Relaxed structures: LiZnP

In LiZnP, a fraction x of the Zn atoms was replaced by Cd. Every composition used one cell of 12 atoms with 4 of these sites, and the atoms and the lattice relaxed.

LiCdP (F-43m), relaxed in PBE (VASP):
{"group": "F-43m", "cell": {"a": 6.132}, "sites": [["Cd", "4c", 0.25, 0.25, 0.25], ["Li", "4d", 0.25, 0.25, 0.75], ["P", "4a", 0, 0, 0]]}
